Relaxed structures: KAgIn2Se2

Films of KAgIn2Se2 with (11-20) faces were cut to different thicknesses. Each has the bulk's composition, and bare surfaces. Indices refer to the conventional cell of the ordered crystal (P-3m1). The in-plane lattice was held at the bulk's, and all atoms relaxed.

The (11-20) surface of KAgIn2Se2 (P-3m1), 4.1 Å film, relaxed in PBE (Quantum ESPRESSO):
12
Lattice="11.4688 0 0 0 7.0456 0 0 0 15.0357" pbc="T T F"
K 5.734 3.523 6.228
Se 7.958 0.351 6.418
Se 3.511 6.695 6.418
Ag 0 3.523 6.455
In 1.973 1.74 6.915
In 9.496 5.305 6.915
In 9.496 1.783 8.12
In 1.973 5.263 8.12
Ag 0 0 8.58
Se 3.511 3.172 8.618
Se 7.958 3.873 8.618
K 5.734 0 8.807

The (11-20) surface of KAgIn2Se2 (P-3m1), 6.1 Å film, relaxed in PBE (Quantum ESPRESSO):
18
Lattice="11.4688 0 0 0 7.0456 0 0 0 17.0713" pbc="T T F"
K 5.734 3.523 6.148
Se 8.241 1.011 6.353
Se 3.228 6.034 6.353
In 1.805 1.34 6.603
In 9.664 5.706 6.603
Ag 0 3.523 7.113
Ag 0 0 8.536
K 5.734 0 8.536
In 9.212 2.125 8.536
Se 3.606 2.539 8.536
Se 7.862 4.507 8.536
In 2.257 4.921 8.536
Ag 0 3.523 9.958
In 1.805 1.34 10.469
In 9.664 5.706 10.469
Se 8.241 1.011 10.718
Se 3.228 6.034 10.718
K 5.734 3.523 10.923

The (11-20) surface of KAgIn2Se2 (P-3m1), 8.1 Å film, relaxed in PBE (Quantum ESPRESSO):
24
Lattice="11.4688 0 0 0 7.0456 0 0 0 19.107" pbc="T T F"
K 5.734 3.523 5.993
Se 8.519 0.998 6.493
Se 2.949 6.047 6.493
Ag 0 3.523 6.848
In 1.61 1.272 7.152
In 9.859 5.774 7.152
K 5.734 0 8.16
Se 3.844 2.547 8.401
Se 7.625 4.499 8.401
In 9.176 2.27 8.712
In 2.293 4.775 8.712
Ag 0 0 9.366
Ag 0 3.523 9.741
In 2.293 1.252 10.395
In 9.176 5.793 10.395
Se 7.625 0.976 10.706
Se 3.844 6.069 10.706
K 5.734 3.523 10.947
In 9.859 2.251 11.955
In 1.61 4.794 11.955
Ag 0 0 12.259
Se 2.949 2.524 12.614
Se 8.519 4.521 12.614
K 5.734 0 13.114
